Relaxed structures: Cr2N

Biaxial strain was applied to Cr2N in the (0001) plane. Positive strain is tensile. The atoms and the rest of the lattice relaxed, so that the only stress is the imposed one.

Cr2N (P-31m), -0.75% biaxial strain in the (0001) plane, relaxed in PBEsol:
{"group": "P-31m", "cell": {"a": 4.682, "c": 4.397}, "sites": [["Cr", "6k", 0, 0.3266, 0.2525], ["N", "1a", 0, 0, 0], ["N", "2d", "1/3", "2/3", 0.5]]}

Cr2N (P-31m), +0.75% biaxial strain in the (0001) plane, relaxed in PBEsol:
{"group": "P-31m", "cell": {"a": 4.753, "c": 4.324}, "sites": [["Cr", "6k", 0, 0.326, 0.2539], ["N", "1a", 0, 0, 0], ["N", "2d", "1/3", "2/3", 0.5]]}

Cr2N (P-31m), +1.5% biaxial strain in the (0001) plane, relaxed in PBEsol:
{"group": "P-31m", "cell": {"a": 4.789, "c": 4.289}, "sites": [["Cr", "6k", 0, 0.3259, 0.2544], ["N", "1a", 0, 0, 0], ["N", "2d", "1/3", "2/3", 0.5]]}

Cr2N (P-31m), +1.5% biaxial strain in the (0001) plane, other dimensions held, relaxed in PBEsol:
{"group": "P-31m", "cell": {"a": 4.789, "c": 4.36}, "sites": [["Cr", "6k", 0, 0.325, 0.2553], ["N", "1a", 0, 0, 0], ["N", "2d", "1/3", "2/3", 0.5]]}
